Relaxed structures: YLuCl2Br4

In YLuCl2Br4, every Y atom was replaced by In or La. Each began in the structure of YLuCl2Br4, and the atoms and the lattice relaxed within its symmetry.

YLuCl2Br4 (C2), relaxed in HSE06+D3 (VASP):
{"group": "C2", "cell": {"a": 7.097, "b": 11.955, "c": 6.972, "beta": 109.01}, "sites": [["Br", "4c", 0.2418, 0.1754, 0.761], ["Br", "4c", 0.2477, 0.8224, 0.7605], ["Cl", "4c", 0.2001, 0.0022, 0.2233], ["Lu", "2a", 0, 0.1646, 0], ["Y", "2a", 0, 0.8354, 0]]}

YLuCl2Br4 (C2), relaxed in optB88-vdW (SIESTA):
{"group": "C2", "cell": {"a": 6.959, "b": 11.785, "c": 6.644, "beta": 110.22}, "sites": [["Br", "4c", 0.2434, 0.1678, 0.7491], ["Br", "4c", 0.2497, 0.8294, 0.7475], ["Cl", "4c", 0.218, 0.0027, 0.2401], ["Lu", "2a", 0, 0.1646, 0], ["Y", "2a", 0, 0.8356, 0]]}

LuInCl2Br4 (C2), relaxed in rev-vdW-DF2 (VASP):
{"group": "C2", "cell": {"a": 6.812, "b": 11.529, "c": 6.66, "beta": 109.08}, "sites": [["Br", "4c", 0.2441, 0.8315, 0.7537], ["Br", "4c", 0.2497, 0.1722, 0.7478], ["Cl", "4c", 0.2161, 0.9986, 0.2342], ["In", "2a", 0, 0.8329, 0], ["Lu", "2a", 0, 0.1627, 0]]}

LuInCl2Br4 (C2), relaxed in r2SCAN+D3(BJ) (VASP):
{"group": "C2", "cell": {"a": 6.818, "b": 11.518, "c": 6.68, "beta": 109.06}, "sites": [["Br", "4c", 0.2423, 0.8305, 0.756], ["Br", "4c", 0.2498, 0.674, 0.2496], ["Cl", "4c", 0.213, 0.9975, 0.2316], ["In", "2a", 0, 0.8332, 0], ["Lu", "2a", 0, 0.1629, 0]]}

LuInCl2Br4 (C2), relaxed in optB88-vdW (SIESTA):
{"group": "C2", "cell": {"a": 6.804, "b": 11.561, "c": 6.613, "beta": 109.3}, "sites": [["Br", "4c", 0.2467, 0.833, 0.7501], ["Br", "4c", 0.2489, 0.1696, 0.7437], ["Cl", "4c", 0.2219, 0.9999, 0.2396], ["In", "2a", 0, 0.8325, 0], ["Lu", "2a", 0, 0.1624, 0]]}

LaLuCl2Br4 (C2), relaxed in rev-vdW-DF2 (VASP):
{"group": "C2", "cell": {"a": 7.273, "b": 12.251, "c": 6.673, "beta": 111.16}, "sites": [["Br", "4c", 0.2315, 0.1641, 0.7535], ["Br", "4c", 0.2416, 0.324, 0.2543], ["Cl", "4c", 0.212, 0.0115, 0.2422], ["La", "2a", 0, 0.8359, 0], ["Lu", "2a", 0, 0.165, 0]]}

LaLuCl2Br4 (C2), relaxed in r2SCAN+D3(BJ) (VASP):
{"group": "C2", "cell": {"a": 7.323, "b": 12.274, "c": 6.686, "beta": 111.01}, "sites": [["Br", "4c", 0.2301, 0.1655, 0.7544], ["Br", "4c", 0.2421, 0.3227, 0.2525], ["Cl", "4c", 0.2075, 0.0115, 0.2405], ["La", "2a", 0, 0.8354, 0], ["Lu", "2a", 0, 0.1652, 0]]}

LaLuCl2Br4 (C2), relaxed in optB88-vdW (SIESTA):
{"group": "C2", "cell": {"a": 7.206, "b": 12.313, "c": 6.594, "beta": 111.63}, "sites": [["Br", "4c", 0.2344, 0.1608, 0.7516], ["Br", "4c", 0.2389, 0.326, 0.2596], ["Cl", "4c", 0.2215, 0.0125, 0.2478], ["La", "2a", 0, 0.837, 0], ["Lu", "2a", 0, 0.1645, 0]]}

LuInCl2Br4 (C2), held on the lattice of YLuCl2Br4, relaxed in HSE06+D3 (VASP):
{"group": "C2", "cell": {"a": 7.096, "b": 11.956, "c": 6.97, "beta": 108.99}, "sites": [["Br", "4c", 0.2369, 0.8228, 0.7688], ["Br", "4c", 0.2473, 0.1824, 0.7635], ["Cl", "4c", 0.1939, 0.9968, 0.2189], ["In", "2a", 0, 0.8334, 0], ["Lu", "2a", 0, 0.1626, 0]]}

LuInCl2Br4 (C2), held on the lattice of YLuCl2Br4, relaxed in rev-vdW-DF2 (VASP):
{"group": "C2", "cell": {"a": 6.997, "b": 11.784, "c": 6.701, "beta": 109.85}, "sites": [["Br", "4c", 0.2394, 0.8275, 0.7575], ["Br", "4c", 0.2449, 0.1762, 0.7512], ["Cl", "4c", 0.2066, 0.9986, 0.233], ["In", "2a", 0, 0.833, 0], ["Lu", "2a", 0, 0.1624, 0]]}

LuInCl2Br4 (C2), held on the lattice of YLuCl2Br4, relaxed in r2SCAN+D3(BJ) (VASP):
{"group": "C2", "cell": {"a": 7.023, "b": 11.811, "c": 6.722, "beta": 109.73}, "sites": [["Br", "4c", 0.2372, 0.8258, 0.7597], ["Br", "4c", 0.2458, 0.1785, 0.7544], ["Cl", "4c", 0.2017, 0.9975, 0.2297], ["In", "2a", 0, 0.8334, 0], ["Lu", "2a", 0, 0.163, 0]]}

LuInCl2Br4 (C2), held on the lattice of YLuCl2Br4, relaxed in optB88-vdW (SIESTA):
{"group": "C2", "cell": {"a": 6.96, "b": 11.785, "c": 6.643, "beta": 110.24}, "sites": [["Br", "4c", 0.2423, 0.8301, 0.7534], ["Br", "4c", 0.2445, 0.1726, 0.7466], ["Cl", "4c", 0.2155, 0.9999, 0.2393], ["In", "2a", 0, 0.8327, 0], ["Lu", "2a", 0, 0.162, 0]]}
